FeNiP (Pm)

The starting structure is that of Co2P (P-62m), with Co replaced by equal parts of Fe and Ni in one ordered arrangement.

Method
Structure relaxed by PBE in the program VASP. Relaxed separately: the machine-learned potential PET-OMat-S.

Computing times, on virtual CPUs of a shared server
Method | k-points | One run
PBE (VASP) | 6×9×6 | 4 min on 8 CPUs
PET-OMat-S | n/a | under 1 s on 1 CPU
One run is the wall time to compute the 9-atom cell from scratch, at fixed geometry with those k-points, plus any analysis of its bands, orbitals and charges, which differs between methods.

The density of states is a broadened average over interpolated bands, and can be 20% or more from the value at the Fermi level itself. The orbitals' densities at the program's own Fermi level add up to more than the PBE density of states. Two such values in three are over 10% too low, and some by half. The formation energy's elemental references include orthorhombic P. The spins were started parallel, and another order may lie lower.

Structure
The crystal is monoclinic (Pm). Its primitive cell in fractional coordinates:
a, b, c = 5.831, 3.39, 5.835 Å; α, β, γ = 90°, 120.37°, 90°
P 0.9916 0.5 0.0027
P 0.3393 0 0.6694
P 0.6636 0 0.3257
Fe 0.6004 0.5 0.5884
Fe 0.2591 0 0.2613
Fe 0.7424 0 0.0027
Ni 0.0128 0.5 0.4094
Ni 0.3905 0.5 0.0024
Ni 0.0003 0 0.7381

Stability
At 0 K, PET-OMat-S finds no imaginary vibration in a supercell of 18 atoms.

Properties
Property | PBE | PET-OMat-S
Formation energy (eV/atom) | −0.507 | −0.496
Spin moment per atom (μB) | 0.37 | n/a
Volume per atom (Å³) | 11.06 | 11.03
Bulk modulus (GPa) | n/a | 200
Density of states at E_F (states/eV per atom) | 0.41 | n/a

It has no band gap in PBE, and the states at the Fermi level are mainly Fe d and Ni d.